Relaxed structures: RbMnBi

In RbMnBi, every Bi atom was replaced by P or Sb. Each began in the structure of RbMnBi, and the atoms and the lattice relaxed within its symmetry.

RbMnBi (P4/nmm), spin-polarized, relaxed in r2SCAN+rVV10 (VASP):
{"group": "P4/nmm", "origin": 2, "cell": {"a": 4.802, "c": 8.576}, "sites": [["Bi", "2c", 0.25, 0.25, 0.1871], ["Mn", "2a", 0.25, 0.75, 0], ["Rb", "2c", 0.25, 0.25, 0.6509]]}

RbMnBi (P4/nmm), spin-polarized, relaxed in LDA (SIESTA):
{"group": "P4/nmm", "origin": 2, "cell": {"a": 4.589, "c": 8.384}, "sites": [["Bi", "2c", 0.25, 0.25, 0.1836], ["Mn", "2a", 0.25, 0.75, 0], ["Rb", "2c", 0.25, 0.25, 0.65]]}

RbMnP (P4/nmm), spin-polarized, relaxed in LDA (SIESTA) (doubtful: this method may have relaxed the cell to another structure than the given one):
{"group": "P4/nmm", "origin": 2, "cell": {"a": 3.763, "c": 10.566}, "sites": [["Mn", "2a", 0.25, 0.75, 0], ["P", "2c", 0.25, 0.25, 0.1191], ["Rb", "2c", 0.25, 0.25, 0.7003]]}

RbMnSb (P4/nmm), spin-polarized, relaxed in r2SCAN+rVV10 (VASP):
{"group": "P4/nmm", "origin": 2, "cell": {"a": 4.706, "c": 8.46}, "sites": [["Mn", "2a", 0.25, 0.75, 0], ["Rb", "2c", 0.25, 0.25, 0.6478], ["Sb", "2c", 0.25, 0.25, 0.1813]]}

RbMnSb (P4/nmm), spin-polarized, relaxed in LDA (SIESTA):
{"group": "P4/nmm", "origin": 2, "cell": {"a": 4.477, "c": 8.272}, "sites": [["Mn", "2a", 0.25, 0.75, 0], ["Rb", "2c", 0.25, 0.25, 0.6465], ["Sb", "2c", 0.25, 0.25, 0.1763]]}

RbMnSb (P4/nmm), held on the lattice of RbMnBi, spin-polarized, relaxed in rev-vdW-DF2 (VASP):
{"group": "P4/nmm", "origin": 2, "cell": {"a": 4.73, "c": 8.617}, "sites": [["Mn", "2a", 0.25, 0.75, 0], ["Rb", "2c", 0.25, 0.25, 0.658], ["Sb", "2c", 0.25, 0.25, 0.1701]]}

RbMnSb (P4/nmm), held on the lattice of RbMnBi, spin-polarized, relaxed in r2SCAN+rVV10 (VASP):
{"group": "P4/nmm", "origin": 2, "cell": {"a": 4.803, "c": 8.574}, "sites": [["Mn", "2a", 0.25, 0.75, 0], ["Rb", "2c", 0.25, 0.25, 0.6548], ["Sb", "2c", 0.25, 0.25, 0.1764]]}

RbMnSb (P4/nmm), held on the lattice of RbMnBi, spin-polarized, relaxed in LDA (SIESTA):
{"group": "P4/nmm", "origin": 2, "cell": {"a": 4.59, "c": 8.376}, "sites": [["Mn", "2a", 0.25, 0.75, 0], ["Rb", "2c", 0.25, 0.25, 0.6564], ["Sb", "2c", 0.25, 0.25, 0.1701]]}
